Orthorhombic Pb2ZrNbO6 from first principles

This crystal was built from Pb2ZrTiO6 (Pmm2; itself made from PbTiO3 by substitution) by replacing Ti by Nb.

The DFT code relaxed the cell in PBEsol, with the DFT code's soft PAW datasets, plane waves to 420 eV, Gaussian smearing of 0.1 eV. A copy was also relaxed with the machine-learned potential SevenNet-l3i5.

Computing times, on virtual CPUs of a shared Intel Xeon (Granite Rapids) server
Method | k-points | One run
PBEsol | 7×4×7 | 2.9 min on 1 CPU
r2SCAN | 7×4×7 | 1.7 min on 1 CPU
SevenNet-l3i5 | n/a | under 1 s on 1 CPU
One run is the wall time to compute the 10-atom cell from scratch, at fixed geometry with those k-points, plus any analysis of its bands, orbitals and charges, which differs between methods.

A machine-learned potential finds that this structure, once disturbed, distorts and gains at least 10 meV per atom. The density of states is a broadened average over interpolated bands, and can be 20% or more from the value at the Fermi level itself.

The crystal is orthorhombic (Pmm2). Its primitive cell in JSON:
{"lattice_angstrom": [[4.108, 0.0, 0.0], [0.0, 8.1613, 0.0], [0.0, 0.0, 4.1358]], "species": ["O", "O", "O", "O", "O", "O", "Nb", "Zr", "Pb", "Pb"], "fractional": [[0.5, 0.7565, 0.5126], [0.0, 0.0, 0.4666], [0.5, 0.0, 0.9733], [0.5, 0.2435, 0.5126], [0.0, 0.5, 0.5195], [0.5, 0.5, 0.9746], [0.5, 0.0, 0.4423], [0.5, 0.5, 0.4527], [0.0, 0.7513, 0.8826], [0.0, 0.2487, 0.8826]]}

Method | Formation energy (eV/atom) | Volume per atom (Å³) | Density of states at E_F (states/eV per atom)
PBEsol | −2.265 | 13.87 | 0.27
SevenNet-l3i5 | −2.162 | 14.61 | n/a

It has no band gap in PBEsol.

At 0 K, PBEsol finds a vibration that is very soft or unstable.